Relaxed structures: Ga3Al3P2As4

The amount of Si in Ga3Al3P2As4 was varied, by putting it in place of one As atom (next to 1 Al and 3 Ga) in cells of 48, 24 and 12 atoms. In each cell the atoms and the lattice relaxed.

Ga3Al3P2As4 (Pmm2), relaxed in revTPSS (VASP):
{"group": "Pmm2", "cell": {"a": 3.966, "b": 11.903, "c": 5.6}, "sites": [["Al", "1b", 0, 0.5, 0.9889], ["Al", "2h", 0.5, 0.3372, 0.5051], ["As", "2g", 0, 0.3336, 0.249], ["As", "2h", 0.5, 0.1658, 0.7498], ["Ga", "1c", 0.5, 0, 0.4898], ["Ga", "2g", 0, 0.1614, 0.0055], ["P", "1a", 0, 0, 0.2519], ["P", "1d", 0.5, 0.5, 0.7505]]}

Ga3Al3P2As4 (Pmm2), relaxed in HSE06 (our DFT code):
{"group": "Pmm2", "cell": {"a": 3.969, "b": 11.907, "c": 5.606}, "sites": [["Al", "1b", 0, 0.5, 0.9888], ["Al", "2h", 0.5, 0.3375, 0.5049], ["As", "2g", 0, 0.3342, 0.2495], ["As", "2h", 0.5, 0.1661, 0.7496], ["Ga", "1c", 0.5, 0, 0.4899], ["Ga", "2g", 0, 0.162, 0.0056], ["P", "1a", 0, 0, 0.2513], ["P", "1d", 0.5, 0.5, 0.7506]]}

Si substituting for As (next to 1 Al and 3 Ga) in Ga3Al3P2As4 (Pmm2), 6.25% Si, relaxed in r2SCAN (our DFT code):
48
Lattice="-7.9168 -0.0004 -5.6061 7.9168 -0.0004 -5.6061 0 -11.8811 -0.0008" pbc="T T T"
Ga -0.006 -9.961 -11.185
Ga -0.002 -1.917 -11.173
P 0.005 -11.873 -9.802
As 0.002 -7.915 -9.819
As -0.001 -3.97 -9.822
Ga -1.971 -0.005 -8.461
Al -1.976 -7.877 -8.385
Al 1.979 -7.883 -8.383
Al -1.975 -3.999 -8.379
Al 1.979 -3.991 -8.368
Ga 1.979 -0.062 -8.434
As -5.938 -9.911 -7.006
As -1.97 -9.91 -7.009
As 1.979 -9.921 -7.016
As 5.928 -9.91 -7.009
P 1.979 -5.951 -7.008
P -1.972 -5.942 -7.009
P 5.93 -5.942 -7.009
As -1.971 -1.968 -6.998
Si 1.979 -1.974 -7.013
As 5.929 -1.968 -6.998
Al -3.953 -5.94 -5.677
Al 0.005 -5.934 -5.665
Al 3.953 -5.934 -5.665
Ga -3.952 -9.96 -5.579
Ga 0.009 -9.966 -5.57
Ga 3.95 -9.966 -5.57
Ga -3.956 -1.916 -5.567
Ga 0.06 -1.913 -5.599
Ga 3.899 -1.913 -5.599
P -3.963 -11.872 -4.196
As -3.96 -7.915 -4.213
As -0.001 -7.914 -4.208
As 3.959 -7.914 -4.208
As -3.958 -3.969 -4.216
As -0.006 -3.956 -4.209
As 3.965 -3.956 -4.209
P -0.007 -0.004 -4.189
P 3.965 -0.004 -4.189
Ga 1.979 -11.88 -2.864
Ga -1.987 -0.004 -2.855
Al -1.983 -7.877 -2.779
Al 1.979 -7.877 -2.779
Al -1.983 -3.998 -2.773
Al 1.979 -4.004 -2.784
P 1.979 -5.94 -1.401
As 1.979 -1.968 -1.402
Al -0.005 -5.94 -0.07

Si substituting for As (next to 1 Al and 3 Ga) in Ga3Al3P2As4 (Pmm2), 6.25% Si, relaxed in PBEsol (our DFT code):
48
Lattice="-7.9039 -0.0005 -5.5972 7.9039 -0.0005 -5.5972 0 -11.8674 -0.0011" pbc="T T T"
Ga -0.007 -9.954 -11.168
Ga -0.002 -1.911 -11.154
P 0.006 -11.859 -9.785
As 0.002 -7.91 -9.808
As 0.001 -3.962 -9.809
Al -1.972 -7.867 -8.371
Al 1.976 -7.875 -8.367
Al -1.971 -3.994 -8.363
Al 1.976 -3.986 -8.351
Ga 1.976 -0.065 -8.423
Ga -1.967 -0.006 -8.45
As -5.928 -9.903 -6.995
As -1.965 -9.902 -6.998
As 1.976 -9.916 -7.006
As 5.917 -9.902 -6.998
P -5.928 -5.933 -6.995
P -1.967 -5.935 -6.997
P 1.976 -5.944 -6.998
P 5.919 -5.935 -6.997
As -1.965 -1.963 -6.983
Si 1.976 -1.971 -7.003
As 5.917 -1.963 -6.983
Al -3.946 -5.933 -5.669
Al 0.006 -5.926 -5.656
Al 3.946 -5.926 -5.656
Ga -3.944 -9.953 -5.571
Ga 0.01 -9.959 -5.56
Ga 3.942 -9.959 -5.56
Ga -3.95 -1.91 -5.557
Ga 0.062 -1.906 -5.59
Ga 3.89 -1.906 -5.59
P -3.958 -11.858 -4.188
As -3.954 -7.909 -4.21
As -0.001 -7.909 -4.205
As 3.953 -7.909 -4.205
As -3.953 -3.962 -4.212
As -0.008 -3.945 -4.205
As 3.96 -3.945 -4.205
P -0.008 -0.005 -4.18
P 3.96 -0.005 -4.18
Ga -1.985 -0.005 -2.852
Ga 1.976 0.001 -2.862
Al -1.98 -7.867 -2.774
Al 1.976 -7.867 -2.773
Al -1.981 -3.994 -2.766
Al 1.976 -4 -2.779
As 1.976 -1.964 -1.4
Al -0.006 -5.932 -0.072

Si substituting for As (next to 1 Al and 3 Ga) in Ga3Al3P2As4 (Pmm2), 12.5% Si, relaxed in r2SCAN (our DFT code):
24
Lattice="-3.9442 0.0001 -5.6412 3.9442 0.0001 -5.6412 0 -11.8483 0.0002" pbc="T T T"
Ga -0.008 -9.934 -11.255
P 0.008 -11.836 -9.855
As -0.003 -7.89 -9.879
As 0.002 -3.954 -9.881
Al -1.972 -7.854 -8.433
Al 1.972 -7.865 -8.446
Al -1.972 -3.985 -8.433
Al 1.972 -3.986 -8.426
As 1.972 -9.89 -7.058
P 1.972 -5.94 -7.055
Si 1.972 -1.964 -7.064
As -1.972 -9.883 -7.046
P -1.972 -5.921 -7.048
As -1.972 -1.957 -7.035
Al 0.005 -5.92 -5.709
Ga 0.008 -9.934 -5.614
Ga 0.059 -1.903 -5.611
Ga 3.885 -1.903 -5.611
P -0.008 -11.836 -4.213
As 0.003 -7.89 -4.237
As -0.002 -3.954 -4.24
Ga -1.972 -0.054 -2.855
Ga 1.972 -0.002 -2.879
Al -0.005 -5.92 -0.068

Si substituting for As (next to 1 Al and 3 Ga) in Ga3Al3P2As4 (Pmm2), 12.5% Si, relaxed in PBEsol (our DFT code):
24
Lattice="-3.9375 0.0003 -5.6318 3.9375 0.0003 -5.6318 0 -11.8295 0.0006" pbc="T T T"
Ga -0.009 -9.923 -11.236
As -0.003 -7.881 -9.865
As 0.004 -3.941 -9.867
P 0.009 -11.817 -9.835
Al 1.969 -7.852 -8.431
Al -1.969 -7.841 -8.416
Al -1.969 -3.977 -8.417
Al 1.969 -3.98 -8.407
Si 1.969 -1.958 -7.051
As -1.969 -9.871 -7.033
As 1.969 -9.88 -7.048
P -1.969 -5.911 -7.035
P 1.969 -5.931 -7.044
As -1.969 -1.95 -7.017
Al 0.006 -5.91 -5.7
Ga 0.009 -9.923 -5.604
Ga 0.06 -1.895 -5.602
Ga 3.877 -1.895 -5.602
P -0.009 -11.817 -4.204
As 0.003 -7.881 -4.233
As -0.004 -3.942 -4.235
Ga -1.969 -0.055 -2.854
Ga 1.969 -0.004 -2.877
Al -0.006 -5.91 -0.069

Si substituting for As (next to 1 Al and 3 Ga) in Ga3Al3P2As4 (Pmm2), 12.5% Si, relaxed in HSE06 (our DFT code):
24
Lattice="-3.9493 0.0052 -5.645 3.9493 0.0052 -5.645 0 -11.8855 0.011" pbc="T T T"
Ga -0.008 -9.953 -11.255
P 0.007 -11.861 -9.856
As -0.003 -7.901 -9.878
As 0.004 -3.961 -9.88
Al -1.975 -7.867 -8.43
Al 1.975 -7.876 -8.442
Al -1.975 -3.998 -8.433
Al 1.975 -4 -8.42
As 1.975 -9.905 -7.06
P 1.975 -5.949 -7.051
Si 1.975 -1.963 -7.076
As -1.975 -9.902 -7.046
P -1.975 -5.933 -7.045
As -1.975 -1.96 -7.045
Al 0.004 -5.936 -5.707
Ga 0.008 -9.958 -5.61
Ga 0.056 -1.913 -5.606
Ga 3.893 -1.913 -5.606
P -0.007 -11.866 -4.211
As 0.003 -7.906 -4.233
As -0.004 -3.967 -4.235
Ga -1.975 -0.05 -2.859
Ga 1.975 0.001 -2.884
Al -0.004 -5.941 -0.062

Si substituting for As (next to 1 Al and 3 Ga) in Ga3Al3P2As4 (Pmm2), 25% Si, relaxed in r2SCAN (our DFT code):
12
Lattice="-3.8955 0 0 0 -0.0038 -5.6678 0 -11.9286 -0.0081" pbc="T T T"
Ga 0 -9.996 -5.636
Ga 0 -1.909 -5.593
As 0 -7.945 -4.275
As 0 -3.989 -4.28
P 0 -11.902 -4.242
Ga -1.948 -0.035 -2.852
Al -1.948 -7.916 -2.808
Al -1.948 -4.027 -2.793
Si -1.948 -1.981 -1.462
As -1.948 -9.946 -1.438
P -1.948 -5.986 -1.434
Al 0 -5.963 -0.075

Si substituting for As (next to 1 Al and 3 Ga) in Ga3Al3P2As4 (Pmm2), 25% Si, relaxed in PBEsol (our DFT code):
12
Lattice="-3.8901 0 0 0 -0.004 -5.6512 0 -11.915 -0.0085" pbc="T T T"
Ga 0 -9.99 -5.619
Ga 0 -1.902 -5.587
As 0 -7.939 -4.266
As 0 -3.976 -4.271
P 0 -11.891 -4.228
Al -1.945 -7.907 -2.797
Al -1.945 -4.02 -2.781
Ga -1.945 -0.04 -2.847
Si -1.945 -1.978 -1.45
As -1.945 -9.942 -1.434
P -1.945 -5.978 -1.43
Al 0 -5.954 -0.074

Si substituting for As (next to 1 Al and 3 Ga) in Ga3Al3P2As4 (Pmm2), 25% Si, relaxed in revTPSS (VASP):
12
Lattice="-3.8928 0 0 0 -0.0058 -5.6685 0 -11.944 -0.0123" pbc="T T T"
Ga 0 -10.014 -5.642
Ga 0 -1.91 -5.592
As 0 -7.956 -4.285
As 0 -3.995 -4.285
P 0 -11.918 -4.243
Al -1.946 -7.923 -2.813
Al -1.946 -4.03 -2.79
Ga -1.946 -0.044 -2.844
Si -1.946 -1.989 -1.455
As -1.946 -9.961 -1.446
P -1.946 -5.994 -1.441
Al 0 -5.968 -0.082

Si substituting for As (next to 1 Al and 3 Ga) in Ga3Al3P2As4 (Pmm2), 25% Si, relaxed in HSE06 (our DFT code):
12
Lattice="-3.9029 0 0 0 -0.0051 -5.6609 0 -11.9788 -0.0108" pbc="T T T"
Ga 0 -10.037 -5.625
Ga 0 -1.924 -5.583
As 0 -7.977 -4.273
As 0 -4.01 -4.275
P 0 -11.956 -4.246
Al -1.951 -7.942 -2.799
Al -1.951 -4.049 -2.788
Ga -1.951 -0.034 -2.848
Si -1.951 -1.998 -1.47
As -1.951 -9.986 -1.446
P -1.951 -6.009 -1.435
Al 0 -5.984 -0.074
